Relaxed structures: Ta2NbCo9

Films of Ta2NbCo9 with (0001) faces were cut to different thicknesses. Each has the bulk's composition, and bare surfaces. Indices refer to the conventional cell of the ordered crystal (P-3m1). On the cubic axes of the simpler crystal in which Nb and Ta aren't told apart, (0001) is of the type {111}. The in-plane lattice was held at the bulk's, and all atoms relaxed.

The (0001) surface of Ta2NbCo9 (P-3m1), 6.3 Å film, relaxed in PBE (GPAW):
12
Lattice="5.1449 0 0 -2.5724 4.4556 0 0 0 17.1914" pbc="T T F"
Ta 0 2.97 6.544
Co 1.288 0.743 6.561
Co 3.857 0.743 6.561
Co 2.572 2.969 6.561
Nb 0 0 8.596
Co 2.572 0 8.596
Co -1.286 2.228 8.596
Co 1.286 2.228 8.596
Co 0 1.487 10.631
Ta 2.572 1.485 10.647
Co -1.285 3.712 10.631
Co 1.285 3.712 10.631

The (0001) surface of Ta2NbCo9 (P-3m1), 12.6 Å film, relaxed in PBE (GPAW):
24
Lattice="5.1449 0 0 -2.5724 4.4556 0 0 0 23.4832" pbc="T T F"
Co 1.302 0.752 6.551
Co 3.843 0.752 6.551
Ta 0 2.97 6.56
Co 2.572 2.952 6.551
Nb 0 0 8.539
Co -1.269 2.238 8.599
Co 1.269 2.238 8.599
Co 0 4.436 8.599
Co 0 1.477 10.687
Ta 2.572 1.485 10.711
Co -1.293 3.717 10.687
Co 1.293 3.717 10.687
Co 1.279 0.739 12.796
Co 3.865 0.739 12.796
Ta 0 2.97 12.773
Co 2.572 2.978 12.796
Nb 0 0 14.944
Co 2.572 0.02 14.884
Co 1.303 2.218 14.884
Co 3.842 2.218 14.884
Co 0 1.503 16.932
Ta 2.572 1.485 16.923
Co -1.271 3.704 16.932
Co 1.271 3.704 16.932

The (0001) surface of Ta2NbCo9 (P-3m1), 18.9 Å film, relaxed in PBE (GPAW):
36
Lattice="5.1449 0 0 -2.5724 4.4556 0 0 0 29.7751" pbc="T T F"
Co 1.301 0.751 6.548
Co 3.844 0.751 6.548
Co 2.572 2.954 6.548
Ta 0 2.97 6.55
Nb 0 0 8.54
Co -1.268 2.238 8.591
Co 1.268 2.238 8.591
Co 0 4.435 8.591
Co 0 1.479 10.683
Ta 2.572 1.485 10.698
Co -1.292 3.716 10.683
Co 1.292 3.716 10.683
Co 1.285 0.742 12.789
Co 3.86 0.742 12.789
Ta 0 2.97 12.784
Co 2.572 2.972 12.789
Nb 0 0 14.888
Co 2.572 0 14.888
Co -1.286 2.228 14.888
Co 1.286 2.228 14.888
Co 0 1.484 16.986
Ta 2.572 1.485 16.991
Co -1.288 3.714 16.986
Co 1.288 3.714 16.986
Co 1.281 0.739 19.092
Co 3.864 0.739 19.092
Ta 0 2.97 19.077
Co 2.572 2.977 19.092
Nb 0 0 21.235
Co 2.572 0.021 21.184
Co 1.304 2.218 21.184
Co 3.841 2.218 21.184
Co 0 1.502 23.228
Ta 2.572 1.485 23.225
Co -1.272 3.705 23.228
Co 1.272 3.705 23.228
